HfAgZn2 (Fm-3m)

HfAgZn2 was modelled from ZrAgZn2 (Fm-3m) by replacing Zr by Hf.

Method
Our DFT code relaxed the cell in r2SCAN, with our DFT code's soft PAW datasets, plane waves to 500 eV, Gaussian smearing of 0.1 eV. A copy was also relaxed with the hybrid HSE06 (our DFT code), PBEsol (VASP) and PBEsol+SOC (our DFT code).

Computing times, on virtual CPUs of a shared AMD EPYC server
Method | k-points | One run
r2SCAN (our DFT code) | 10×10×10 | 21 s on 1 CPU
r2SCAN (GPAW) | 10×10×10 | not given
PBEsol (VASP) | 10×10×10 | not given
PBEsol+SOC (our DFT code) | 10×10×10 | 25 s on 1 CPU
mBEEF (VASP) | 10×10×10 | not given
r2SCAN+SOC (our DFT code) | 10×10×10 | 39 s on 1 CPU
HSE06 (our DFT code) | 8×8×8 | 29 s on 4 CPUs
One run is the wall time to compute the 4-atom cell from scratch, at fixed geometry with those k-points, plus any analysis of its bands, orbitals and charges, which differs between methods.

HSE06 tends to make a metal's bands too wide and its moments too large, so a GGA is often nearer to measurement. The density of states is a broadened average over interpolated bands, and can be 20% or more from the value at the Fermi level itself.

Structure
data_HfAgZn2
_symmetry_space_group_name_H-M 'Fm-3m'
_symmetry_Int_Tables_number 225
_cell_length_a 6.392
_cell_length_b 6.392
_cell_length_c 6.392
_cell_angle_alpha 90
_cell_angle_beta 90
_cell_angle_gamma 90
loop_
_atom_site_label
_atom_site_fract_x
_atom_site_fract_y
_atom_site_fract_z
Zn1 0.25 0.25 0.25
Hf1 0 0 0
Ag1 0 0 0.5

Properties
Property | Method and value
Formation energy (eV/atom) | r2SCAN gives −0.071, HSE06 gives −0.048, PBEsol gives −0.107, PBEsol+SOC gives −0.103
Volume per atom (Å³) | r2SCAN gives 16.32, HSE06 gives 16.77, PBEsol gives 15.98, PBEsol+SOC gives 15.98
Bulk modulus (GPa) | HSE06 gives 106, PBEsol gives 123, PBEsol+SOC gives 123
Density of states at E_F (states/eV per atom) | r2SCAN gives 0.43, HSE06 gives 0.38, PBEsol gives 0.46, PBEsol+SOC gives 0.47
Shear modulus (GPa) | HSE06 gives 40, PBEsol gives 41, PBEsol+SOC gives 41
Debye temperature from elasticity (K) | HSE06 gives 256, PBEsol gives 259, PBEsol+SOC gives 258
Highest phonon at Γ (cm⁻¹) | r2SCAN gives 187, HSE06 gives 184, PBEsol gives 189, PBEsol+SOC gives 189

It has no band gap in r2SCAN. It has none in HSE06 either.

Stability
At 0 K, r2SCAN finds no imaginary vibration at the zone centre.